Computed properties of Sn3MoS2Se6 (P3m1)

This crystal was derived from W3MoS2Se6 (P3m1; itself made from WSe2 by substitution) by replacing W by Sn.

We optimised the atoms and lattice with plane-wave rev-vdW-DF2 in VASP, keeping the symmetry. We then ran rSCAN (GPAW) on the result.

Computing times, on virtual CPUs of a shared server
Method | k-points | One run
rev-vdW-DF2 (VASP) | 10×10×1 | not given
rSCAN (GPAW) | 10×10×1 | 13 min on 6 CPUs
HSE06 (VASP) | 6×6×1 | not given
One run is the wall time to compute the 12-atom cell from scratch, at fixed geometry with those k-points, plus any analysis of its bands, orbitals and charges, which differs between methods.

A machine-learned potential finds that this structure, once disturbed, distorts and gains at least 110 meV per atom. The density of states is a broadened average over interpolated bands, and can be 20% or more from the value at the Fermi level itself. The formation energy's elemental references include the S8 molecule.

Formation energy (eV/atom): rev-vdW-DF2 gives −0.209
Volume per atom (Å³): rev-vdW-DF2 gives 23.18
Density of states within 0.4 eV of E_F (states/eV per atom): rev-vdW-DF2 gives 0.42, rSCAN gives 0.33

It has no band gap in rev-vdW-DF2.

The crystal is trigonal (P3m1). Its primitive cell in POSCAR format:
Sn3MoS2Se6
1.0
-3.6281 0 0
1.814 -3.142 0
0 0 24.4039
S Se Mo Sn
2 6 1 3
Direct
0.3333 0.6667 0.9422
0.6667 0.3333 0.5637
0.3333 0.6667 0.4485
0.6667 0.3333 0.2002
0.3333 0.6667 0.3023
0.6667 0.3333 0.054
0.6667 0.3333 0.6866
0.3333 0.6667 0.8033
0.3333 0.6667 0.6208
0.6667 0.3333 0.3763
0.3333 0.6667 0.1259
0.6667 0.3333 0.8763